Relaxed structures: ZnGeAs2

A uniaxial stress strained ZnGeAs2 along [001]. Positive strain is tensile. The atoms and the rest of the lattice relaxed, so that the only stress is the imposed one.

ZnGeAs2 (I-42d), +0.5% uniaxial strain along [001], relaxed in PBE (VASP):
{"group": "I-42d", "cell": {"a": 5.747, "c": 11.423}, "sites": [["As", "8d", 0.25, 0.75, 0.625], ["Ge", "4b", 0, 0, 0.5], ["Zn", "4a", 0, 0, 0]]}

ZnGeAs2 (I-42d), +0.5% uniaxial strain along [001], relaxed in PBE+D3(BJ) (GPAW):
{"group": "I-42d", "cell": {"a": 5.665, "c": 11.272}, "sites": [["As", "8d", 0.2488, 0.75, 0.125], ["Ge", "4b", 0, 0, 0.5], ["Zn", "4a", 0, 0, 0]]}

ZnGeAs2 (I-42d), +0.5% uniaxial strain along [001], relaxed in LDA (SIESTA):
{"group": "I-42d", "cell": {"a": 5.62, "c": 11.226}, "sites": [["As", "8d", 0.2462, 0.75, 0.125], ["Ge", "4b", 0, 0, 0.5], ["Zn", "4a", 0, 0, 0]]}

ZnGeAs2 (I-42d), +1% uniaxial strain along [001], relaxed in PBE (VASP):
{"group": "I-42d", "cell": {"a": 5.738, "c": 11.479}, "sites": [["As", "8d", 0.2498, 0.75, 0.125], ["Ge", "4b", 0, 0, 0.5], ["Zn", "4a", 0, 0, 0]]}

ZnGeAs2 (I-42d), +1% uniaxial strain along [001], relaxed in PBE+D3(BJ) (GPAW):
{"group": "I-42d", "cell": {"a": 5.656, "c": 11.329}, "sites": [["As", "8d", 0.2486, 0.75, 0.125], ["Ge", "4b", 0, 0, 0.5], ["Zn", "4a", 0, 0, 0]]}

ZnGeAs2 (I-42d), +1% uniaxial strain along [001], relaxed in LDA (SIESTA):
{"group": "I-42d", "cell": {"a": 5.612, "c": 11.282}, "sites": [["As", "8d", 0.2461, 0.75, 0.125], ["Ge", "4b", 0, 0, 0.5], ["Zn", "4a", 0, 0, 0]]}

ZnGeAs2 (I-42d), +1.5% uniaxial strain along [001], relaxed in PBE (VASP):
{"group": "I-42d", "cell": {"a": 5.728, "c": 11.536}, "sites": [["As", "8d", 0.2497, 0.75, 0.125], ["Ge", "4b", 0, 0, 0.5], ["Zn", "4a", 0, 0, 0]]}

ZnGeAs2 (I-42d), +1.5% uniaxial strain along [001], relaxed in PBE+D3(BJ) (GPAW):
{"group": "I-42d", "cell": {"a": 5.647, "c": 11.385}, "sites": [["As", "8d", 0.2485, 0.75, 0.125], ["Ge", "4b", 0, 0, 0.5], ["Zn", "4a", 0, 0, 0]]}

ZnGeAs2 (I-42d), +1.5% uniaxial strain along [001], relaxed in r2SCAN (GPAW):
{"group": "I-42d", "cell": {"a": 5.64, "c": 11.361}, "sites": [["As", "8d", 0.2498, 0.75, 0.125], ["Ge", "4b", 0, 0, 0.5], ["Zn", "4a", 0, 0, 0]]}

ZnGeAs2 (I-42d), +1.5% uniaxial strain along [001], relaxed in LDA (SIESTA):
{"group": "I-42d", "cell": {"a": 5.603, "c": 11.338}, "sites": [["As", "8d", 0.2459, 0.75, 0.125], ["Ge", "4b", 0, 0, 0.5], ["Zn", "4a", 0, 0, 0]]}

ZnGeAs2 (I-42d), +1.5% uniaxial strain along [001], other dimensions held, relaxed in PBE (VASP):
{"group": "I-42d", "cell": {"a": 5.755, "c": 11.536}, "sites": [["As", "8d", 0.25, 0.75, 0.625], ["Ge", "4b", 0, 0, 0.5], ["Zn", "4a", 0, 0, 0]]}

ZnGeAs2 (I-42d), +1.5% uniaxial strain along [001], other dimensions held, relaxed in PBE+D3(BJ) (GPAW):
{"group": "I-42d", "cell": {"a": 5.674, "c": 11.385}, "sites": [["As", "8d", 0.2488, 0.75, 0.125], ["Ge", "4b", 0, 0, 0.5], ["Zn", "4a", 0, 0, 0]]}

ZnGeAs2 (I-42d), +1.5% uniaxial strain along [001], other dimensions held, relaxed in LDA (SIESTA):
{"group": "I-42d", "cell": {"a": 5.629, "c": 11.338}, "sites": [["As", "8d", 0.2461, 0.75, 0.125], ["Ge", "4b", 0, 0, 0.5], ["Zn", "4a", 0, 0, 0]]}
